Relaxed structures: Ge3Si

Biaxial strain was applied to Ge3Si in the (0001) plane. Positive strain is tensile. The atoms and the rest of the lattice relaxed, so that the only stress is the imposed one.

Ge3Si (P3m1), -1.2% biaxial strain in the (0001) plane, relaxed in PBEsol (GPAW):
{"group": "P3m1", "cell": {"a": 3.913, "c": 13.106}, "sites": [["Ge", "1a", 0, 0, 0.2779], ["Ge", "1a", 0, 0, 0.4661], ["Ge", "1a", 0, 0, 0.786], ["Ge", "1c", "2/3", "1/3", 0.0319], ["Ge", "1c", "2/3", "1/3", 0.532], ["Ge", "1c", "2/3", "1/3", 0.7197], ["Si", "1a", 0, 0, 0.97], ["Si", "1c", "2/3", "1/3", 0.2165]]}

Ge3Si (P3m1), +1.2% biaxial strain in the (0001) plane, relaxed in PBEsol (GPAW):
{"group": "P3m1", "cell": {"a": 4.008, "c": 12.993}, "sites": [["Ge", "1a", 0, 0, 0.2766], ["Ge", "1a", 0, 0, 0.467], ["Ge", "1a", 0, 0, 0.7851], ["Ge", "1c", "2/3", "1/3", 0.031], ["Ge", "1c", "2/3", "1/3", 0.5308], ["Ge", "1c", "2/3", "1/3", 0.7207], ["Si", "1a", 0, 0, 0.9713], ["Si", "1c", "2/3", "1/3", 0.2176]]}

Ge3Si (P3m1), +2.4% biaxial strain in the (0001) plane, relaxed in PBEsol (GPAW):
{"group": "P3m1", "cell": {"a": 4.056, "c": 12.936}, "sites": [["Ge", "1a", 0, 0, 0.2761], ["Ge", "1a", 0, 0, 0.4678], ["Ge", "1a", 0, 0, 0.7844], ["Ge", "1c", "2/3", "1/3", 0.0303], ["Ge", "1c", "2/3", "1/3", 0.5302], ["Ge", "1c", "2/3", "1/3", 0.7214], ["Si", "1a", 0, 0, 0.9717], ["Si", "1c", "2/3", "1/3", 0.2181]]}

Ge3Si (P3m1), +2.4% biaxial strain in the (0001) plane, other dimensions held, relaxed in PBEsol (GPAW):
{"group": "P3m1", "cell": {"a": 4.056, "c": 13.049}, "sites": [["Ge", "1a", 0, 0, 0.2763], ["Ge", "1a", 0, 0, 0.4672], ["Ge", "1a", 0, 0, 0.7849], ["Ge", "1c", "2/3", "1/3", 0.0308], ["Ge", "1c", "2/3", "1/3", 0.5305], ["Ge", "1c", "2/3", "1/3", 0.721], ["Si", "1a", 0, 0, 0.9715], ["Si", "1c", "2/3", "1/3", 0.2178]]}
